Monoclinic V4Cr3Mo2 from first principles

V4Cr3Mo2 was modelled from V4Mo5 (C2/m) by replacing 60% of the Mo by Cr in an ordered pattern.

Method
We optimised the atoms and lattice with plane-wave r2SCAN in VASP, keeping the symmetry. For comparison we relaxed it with PBEsol (VASP), the machine-learned potential SevenNet-l3i5 and vdW-DF2 (VASP).

Computing times, on virtual CPUs of a shared Intel Xeon server
Method | k-points | One run
r2SCAN (VASP) | 8×8×5 | not given
r2SCAN (GPAW) | 8×8×5 | 14 min on 8 CPUs
PBEsol (VASP) | 8×8×5 | not given
vdW-DF2 (VASP) | 8×8×5 | not given
SevenNet-l3i5 | n/a | 1 s on 1 CPU
One run is the wall time to compute the 9-atom cell from scratch, at fixed geometry with those k-points, plus any analysis of its bands, orbitals and charges, which differs between methods.

The properties listed below are for a state with no moment on Cr. vdW-DF2 is the second nonlocal van der Waals functional, made for molecules. The density of states is a broadened average over interpolated bands, and can be 20% or more from the value at the Fermi level itself. A review of the runs doubts the formation energy from r2SCAN (VASP), as the reference from which the result counts may be unsound.

Properties
Formation energy (eV/atom): r2SCAN gives 0.013, PBEsol gives −0.077, SevenNet-l3i5 gives −0.090, vdW-DF2 gives −0.068
Volume per atom (Å³): r2SCAN gives 13.08, PBEsol gives 12.82, SevenNet-l3i5 gives 13.21, vdW-DF2 gives 13.98
Bulk modulus (GPa): SevenNet-l3i5 gives 217
Density of states within 0.4 eV of E_F (states/eV per atom): r2SCAN gives 0.74, PBEsol gives 0.76, vdW-DF2 gives 0.89

It has no band gap in r2SCAN, and the states at the Fermi level are mainly V d and Cr d.

Stability
At 0 K, SevenNet-l3i5 finds no imaginary vibration at the zone centre. Its r2SCAN energy of mixing from V4Mo5 and V4Cr5 in the C2/m structure is +30 meV/atom.

Structure
The crystal is monoclinic (Cm). Its primitive cell in fractional coordinates:
a, b, c = 4.965, 4.965, 7.749 Å; α, β, γ = 122.2°, 122.2°, 49.55°
V 0.326 0.326 0.332
V 0.6729 0.6729 0.6678
V 0.439 0.439 0.7809
V 0.5541 0.5541 0.2202
Cr 0.0008 0.0008 0
Cr 0.1098 0.1098 0.4444
Cr 0.2215 0.2215 0.8899
Mo 0.895 0.895 0.559
Mo 0.7808 0.7808 0.1057